Crystal record: BaPbTiSnO6 (Pmmm)

This crystal was built from Ba2TiSnO6 (Imm2; itself made from BaTiO3 by substitution) by rearranging the Ti and Sn atoms into a pattern of space group P4/mmm, then replacing 50% of the Ba by Pb in an ordered pattern.

How was it computed?
Structure relaxed by HSE06 in the program VASP. Relaxed separately: r2SCAN (VASP) and PBEsol+U (VASP; U = 4.2 eV on Ti d).

Computing times, on virtual CPUs of a shared Intel Xeon server
Method | k-points | One run
HSE06 (VASP) | 2×2×3 | 7 min on 4 CPUs
r2SCAN (VASP) | 5×5×7 | 6.5 min on 1 CPU
PBEsol+U (VASP) | 5×5×7 | 2.1 min on 1 CPU
r2SCAN+rVV10 (VASP) | 5×5×7 | 3.3 min on 4 CPUs
DD-r2SCANH (VASP) | 3×3×4 | 7.6 min on 16 CPUs
One run is the wall time to compute the 10-atom cell from scratch, at fixed geometry with those k-points, plus any analysis of its bands, orbitals and charges, which differs between methods. One run of DD-r2SCANH (VASP) leaves out the run for its permittivity. Semilocal runs correct the energies, forces and stresses of HSE06 (VASP) for a coarse k-mesh, and a single run's time leaves them out.

A machine-learned potential finds that this structure, once disturbed, distorts and gains at least 20 meV per atom. Spin-orbit coupling is left out of the properties listed below, though the crystal holds Pb. The HSE06 k-mesh is coarse, which can put its gap about 0.1 eV off.

Where are the atoms?
The crystal is orthorhombic (Pmmm). Its primitive cell in extended XYZ format, in Å:
10
Lattice="0 4.0136 -4.0136 0 4.0188 4.0188 4.0404 0 0" pbc="T T T"
O 2.036 4.026 0.09
O 2.036 4.009 4.003
O 0.016 4.015 -1.97
O 0.016 4.018 2.047
O 2.036 5.974 2.038
O 2.036 2.061 2.055
Ti 2.036 4.018 2.047
Sn 2.036 4.015 -1.97
Pb 0.016 6.024 0.04
Ba 0.016 2.008 0.037

What does the calculation predict?
Property | HSE06 | r2SCAN | PBEsol+U
Band gap (eV) | 3.81 | 2.99 | 2.55
Formation energy (eV/atom) | −2.335 | −2.522 | n/a
Volume per atom (Å³) | 13.03 | 13.18 | 13.17
Bulk modulus (GPa) | 178 | 175 | n/a
Harmonic-mean electron mass (m_e) | n/a | 0.393 | n/a
Harmonic-mean hole mass (m_e) | n/a | 0.65 | n/a

In HSE06 the gap is direct; the valence edge is mainly O p and Pb s; the conduction edge is mainly Ti d and Sn s.

What is known of its stability?
At 0 K, PBEsol in the program VASP finds it unstable, with imaginary vibration at the zone centre (down to 225i cm⁻¹).